HfMnPt2 (P4/mmm)

HfMnPt2 was modelled from ZrMnPt2 (P4/mmm) by replacing Zr by Hf.

PBEsol: plane-wave DFT (VASP), gave the structure
PET-OMat-S: machine-learned potential, relaxed for itself
MS2: meta-GGA DFT (GPAW), at the PBEsol geometry

Computing times, on virtual CPUs of a shared Intel Xeon server
Method | k-points | One run
PBEsol (VASP) | 10×10×10 | not given
MS2 (GPAW) | 10×10×10 | 2.8 min on 8 CPUs
SCAN+rVV10 (VASP) | 10×10×10 | not given
RPA@PBEsol (VASP) | n/a | not given
PET-OMat-S | n/a | under 1 s on 1 CPU
PBEsol+DMFT (w2dynamics) | 14×14×14 | not given
One run is the wall time to compute the 4-atom cell from scratch, at fixed geometry with those k-points, plus any analysis of its bands, orbitals and charges, which differs between methods. The RPA's time for a cell covers about twenty starts of its program, on the primitive cell and several k-meshes, which count as one run. DMFT's k-points and times are for primitive cells, which can have fewer atoms, and one run covers its bands and all the iterations of its loop.

The formation energy's elemental references include antiferromagnetic fcc Mn. The anisotropy is the energy with the spins across an axis, as a mean over such directions, less that with them along it. Here that axis is the crystal's main axis of symmetry. It is the spin-orbit part alone, with no dipolar or shape energy, for a perfectly ordered crystal at 0 K, from the magnetic force theorem on a finer k-mesh than the one listed (in the first method, 16×16×17). In tests on 17 metals, PBEsol gave the measured sign for 16, but came within a factor of two for only 10. Bulk HfMnPt2 was computed with parallel spins. At its relaxed geometry under PBEsol, the lower of two antiparallel starts ends about 160 meV per magnetic atom higher, and no other order was tried.

The crystal is tetragonal (P4/mmm). Its primitive cell in extended XYZ format, in Å:
4
Lattice="3.9556 0 0 0 3.9556 0 0 0 3.9025" pbc="T T T"
Mn 1.978 1.978 0
Hf 0 0 0
Pt 0 1.978 1.951
Pt 1.978 0 1.951

Method | Formation energy (eV/atom) | Spin moment per atom (μB) | Volume per atom (Å³) | Magnetocrystalline anisotropy (positive for an easy axis), in meV/atom
PBEsol | −0.806 | 0.73 | 15.27 | 0.458
PET-OMat-S | −0.812 | n/a | 15.88 | n/a
MS2 | n/a | 0.74 | n/a | n/a

It has no band gap in PBEsol. SCAN+rVV10 in the program VASP disagrees on the formation energy, giving −1.058 eV/atom. Dynamical mean-field theory (PBEsol+DMFT in w2dynamics; U = 6 eV and J = 0.76 eV on Mn d) describes the paramagnet at 600 K. Such results depend on U and J. The paramagnet is a bad metal, in which d electrons of Mn scatter too strongly to form quasiparticles, so it has no mass enhancement. It has unscreened d moments of up to 3.0 μB.

At 0 K, PBEsol finds no imaginary vibration at the zone centre. The RPA's numerical error is about 5 meV per atom in a crystal with a clear gap and 15 in one without (40 in a magnetic metal), or at times three times that, so it doesn't resolve smaller differences. Its formation energies count from magnetic elements whose own energies can be 0.1 to 0.2 eV per atom off. In RPA@PBEsol (VASP), at the PBEsol geometry and so with some strain energy, this crystal's formation energy from the elements is −0.848 eV/atom.